Relaxed structures: MgAl2Se4

The crystal structure of MgAl2Se4 was changed from P-42m to I-42m or R-3m. The composition was held, and the atoms and the lattice relaxed within each structure's symmetry.

MgAl2Se4 (P-42m), relaxed in r2SCAN+D3(BJ) (VASP):
{"group": "P-42m", "cell": {"a": 5.432, "c": 5.866}, "sites": [["Al", "2f", 0, 0.5, 0.5], ["Mg", "1a", 0, 0, 0], ["Se", "4n", 0.2679, 0.2679, 0.2551]]}

MgAl2Se4 (P-42m), relaxed in rev-vdW-DF2 (VASP):
{"group": "P-42m", "cell": {"a": 5.471, "c": 5.886}, "sites": [["Al", "2f", 0, 0.5, 0.5], ["Mg", "1a", 0, 0, 0], ["Se", "4n", 0.2708, 0.2708, 0.2518]]}

MgAl2Se4 (P-42m), relaxed in r2SCAN+D4 (VASP):
{"group": "P-42m", "cell": {"a": 5.439, "c": 5.882}, "sites": [["Al", "2f", 0, 0.5, 0.5], ["Mg", "1a", 0, 0, 0], ["Se", "4n", 0.2675, 0.2675, 0.2557]]}

MgAl2Se4 (P-42m), relaxed in LDA (SIESTA):
{"group": "P-42m", "cell": {"a": 5.413, "c": 5.809}, "sites": [["Al", "2f", 0, 0.5, 0.5], ["Mg", "1a", 0, 0, 0], ["Se", "4n", 0.2732, 0.2732, 0.2501]]}

MgAl2Se4 (I-42m), relaxed in r2SCAN+D3(BJ) (VASP):
{"group": "I-42m", "cell": {"a": 5.43, "c": 11.721}, "sites": [["Al", "4d", 0, 0.5, 0.25], ["Mg", "2a", 0, 0, 0], ["Se", "8i", 0.2313, 0.2313, 0.6275]]}

MgAl2Se4 (I-42m), relaxed in rev-vdW-DF2 (VASP):
{"group": "I-42m", "cell": {"a": 5.469, "c": 11.741}, "sites": [["Al", "4d", 0, 0.5, 0.25], ["Mg", "2a", 0, 0, 0], ["Se", "8i", 0.2278, 0.2278, 0.6257]]}

MgAl2Se4 (I-42m), relaxed in r2SCAN+D4 (VASP):
{"group": "I-42m", "cell": {"a": 5.438, "c": 11.753}, "sites": [["Al", "4d", 0, 0.5, 0.25], ["Mg", "2a", 0, 0, 0], ["Se", "8i", 0.2318, 0.2318, 0.6278]]}

MgAl2Se4 (I-42m), relaxed in LDA (SIESTA):
{"group": "I-42m", "cell": {"a": 5.411, "c": 11.575}, "sites": [["Al", "4d", 0, 0.5, 0.25], ["Mg", "2a", 0, 0, 0], ["Se", "8i", 0.2248, 0.2248, 0.6248]]}
